Relaxed structures: Ti5CN4

One point defect at a time was put into Ti5CN4: N vacancy (site 1 of 2); Ti vacancy (next to 1 C and 5 N); Ti vacancy (next to 2 C and 4 N). The perfect cell has 30 atoms. Its lattice was held, and the atoms relaxed.

Ti5CN4 (C2/m), relaxed in r2SCAN (VASP):
{"group": "C2/m", "cell": {"a": 9.989, "b": 3.009, "c": 7.378, "beta": 119.53}, "sites": [["C", "2a", 0, 0, 0], ["N", "4i", 0.0996, 0.5, 0.4014], ["N", "4i", 0.1993, 0, 0.7964], ["Ti", "2c", 0, 0, 0.5], ["Ti", "4i", 0.1003, 0.5, 0.9038], ["Ti", "4i", 0.1955, 0, 0.2967]]}

A neutral N vacancy (site 1 of 2) in Ti5CN4 (C2/m), 30-atom cell, relaxed in r2SCAN (VASP):
29
Lattice="4.9944 -4.514 -0.0014 4.9944 4.514 -0.0014 -3.634 0 6.4206" pbc="T T T"
C 0.003 0 0.002
Ti 3.644 -2.983 0.633
Ti 3.655 0 0.608
Ti 3.644 2.983 0.633
N 2.26 -1.492 1.316
N 7.257 0 1.297
N 2.26 1.492 1.316
Ti 5.86 -1.505 1.912
Ti 0.853 0 1.858
Ti 5.86 1.505 1.912
N 4.544 -3.021 2.585
N 4.52 0 2.583
N 4.544 3.021 2.585
Ti 3.225 -1.565 3.162
Ti 8.162 0 3.203
Ti 3.225 1.565 3.162
N 1.82 -2.992 3.843
N 1.82 2.992 3.843
Ti 0.412 -1.574 4.539
Ti 5.479 0 4.519
Ti 0.412 1.574 4.539
N 4.083 -1.5 5.106
N -0.896 0 5.103
N 4.083 1.5 5.106
Ti 2.72 -2.996 5.798
Ti 2.72 2.996 5.798
Ti 2.777 0 5.866
C 1.367 -1.493 6.405
C 1.367 1.493 6.405

A neutral N vacancy (site 1 of 2) in Ti5CN4 (C2/m), 30-atom cell, relaxed in PBEsol (Quantum ESPRESSO):
29
Lattice="4.9527 -4.4767 -0.0008 4.9527 4.4767 -0.0008 -3.603 0 6.3659" pbc="T T T"
C 0.003 0 0.003
Ti 3.608 -2.959 0.631
Ti 3.619 0 0.611
Ti 3.608 2.959 0.631
N 2.24 -1.479 1.303
N 7.195 0 1.284
N 2.24 1.479 1.303
Ti 0.846 0 1.841
Ti 5.817 -1.495 1.903
Ti 5.817 1.495 1.903
N 4.507 -2.997 2.561
N 4.481 0 2.561
N 4.507 2.997 2.561
Ti 3.203 -1.557 3.135
Ti 3.203 1.557 3.135
Ti 8.096 0 3.175
N 1.806 -2.967 3.813
N 1.806 2.967 3.813
Ti 0.403 -1.564 4.499
Ti 5.427 0 4.474
Ti 0.403 1.564 4.499
N 4.05 -1.487 5.065
N -0.886 0 5.063
N 4.05 1.487 5.065
Ti 2.703 -2.972 5.743
Ti 2.703 2.972 5.743
Ti 2.76 0 5.818
C 1.356 -1.48 6.351
C 1.356 1.48 6.351

A neutral Ti vacancy (next to 1 C and 5 N) in Ti5CN4 (C2/m), 30-atom cell, relaxed in r2SCAN (VASP):
29
Lattice="4.9944 -4.514 -0.0014 4.9944 4.514 -0.0014 -3.634 0 6.4206" pbc="T T T"
C 5.002 -1.511 0.002
C 5.002 1.511 0.002
Ti 3.715 -3.05 0.651
Ti 3.601 0 0.676
Ti 3.715 3.05 0.651
N 2.311 -1.567 1.272
N 7.273 0 1.31
N 2.311 1.567 1.272
Ti 5.886 -1.591 1.918
Ti 5.886 1.591 1.918
N 4.473 -2.946 2.605
N 4.518 0 2.566
N 4.473 2.946 2.605
Ti -1.746 0 3.146
Ti 3.079 -1.452 3.176
Ti 3.079 1.452 3.176
N 1.821 -3.009 3.839
N 1.821 3.009 3.839
N 1.829 0 3.921
Ti 0.469 -1.466 4.476
Ti 5.434 0 4.454
Ti 0.469 1.466 4.476
N 4.095 -1.49 5.116
N -0.908 0 5.121
N 4.095 1.49 5.116
Ti 2.735 -3.031 5.821
Ti 2.735 3.031 5.821
Ti 2.733 0 5.856
C 6.352 0 6.346

A neutral Ti vacancy (next to 1 C and 5 N) in Ti5CN4 (C2/m), 30-atom cell, relaxed in PBEsol (Quantum ESPRESSO):
29
Lattice="4.9527 -4.4767 -0.0008 4.9527 4.4767 -0.0008 -3.603 0 6.3659" pbc="T T T"
C 4.958 -1.497 0.001
C 4.958 1.497 0.001
Ti 3.674 -3.023 0.647
Ti 3.674 3.023 0.647
Ti 3.568 0 0.669
N 2.285 -1.546 1.264
N 7.21 0 1.298
N 2.285 1.546 1.264
Ti 5.84 -1.57 1.906
Ti 5.84 1.57 1.906
N 4.484 0 2.544
N 4.444 -2.928 2.578
N 4.444 2.928 2.578
Ti -1.736 0 3.125
Ti 3.06 -1.441 3.154
Ti 3.06 1.441 3.154
N 1.807 -2.985 3.81
N 1.807 2.985 3.81
N 1.809 0 3.878
Ti 0.463 -1.457 4.435
Ti 5.392 0 4.417
Ti 0.463 1.457 4.435
N 4.061 -1.48 5.075
N -0.899 0 5.079
N 4.061 1.48 5.075
Ti 2.716 -3.003 5.765
Ti 2.714 0 5.8
Ti 2.716 3.003 5.765
C 6.304 0 6.307

A neutral Ti vacancy (next to 2 C and 4 N) in Ti5CN4 (C2/m), 30-atom cell, relaxed in r2SCAN (VASP):
29
Lattice="4.9944 -4.514 -0.0014 4.9944 4.514 -0.0014 -3.634 0 6.4206" pbc="T T T"
C 0.023 0 0.014
Ti 3.653 -2.95 0.625
Ti 3.653 2.95 0.625
N 2.205 -1.566 1.337
N 7.23 0 1.287
N 2.205 1.566 1.337
Ti 5.798 -1.462 1.891
Ti 0.944 0 1.876
Ti 5.798 1.462 1.891
N 4.523 -3.008 2.565
N 4.523 3.008 2.565
N 4.546 0 2.664
Ti 8.142 0 3.144
Ti 3.163 -1.467 3.155
Ti 3.163 1.467 3.155
N 1.823 -3.02 3.847
N 1.824 0 3.849
N 1.823 3.02 3.847
Ti 0.486 -1.475 4.548
Ti 0.486 1.475 4.548
Ti 5.489 0 4.565
N -0.931 0 5.015
N 4.107 -1.51 5.118
N 4.107 1.51 5.118
Ti 2.808 -3.052 5.823
Ti 2.685 0 5.832
Ti 2.808 3.052 5.823
C 1.392 -1.54 6.398
C 1.392 1.54 6.398

A neutral Ti vacancy (next to 2 C and 4 N) in Ti5CN4 (C2/m), 30-atom cell, relaxed in PBEsol (Quantum ESPRESSO):
29
Lattice="4.9527 -4.4767 -0.0008 4.9527 4.4767 -0.0008 -3.603 0 6.3659" pbc="T T T"
C 0.021 0 0.014
Ti 3.616 -2.932 0.624
Ti 3.616 2.932 0.624
N 2.194 -1.545 1.319
N 7.172 0 1.273
N 2.194 1.545 1.319
Ti 5.759 -1.45 1.884
Ti 0.937 0 1.869
Ti 5.759 1.45 1.884
N 4.489 -2.984 2.544
N 4.489 2.984 2.544
N 4.504 0 2.63
Ti 3.139 -1.458 3.131
Ti 8.076 0 3.12
Ti 3.139 1.458 3.131
N 1.808 -2.993 3.815
N 1.809 0 3.817
N 1.808 2.993 3.815
Ti 0.477 -1.465 4.501
Ti 5.439 0 4.521
Ti 0.477 1.465 4.501
N -0.921 0 4.988
N 4.072 -1.497 5.076
N 4.072 1.497 5.076
Ti 2.781 -3.023 5.768
Ti 2.673 0 5.774
Ti 2.781 3.023 5.768
C 1.373 -1.518 6.348
C 1.373 1.518 6.348
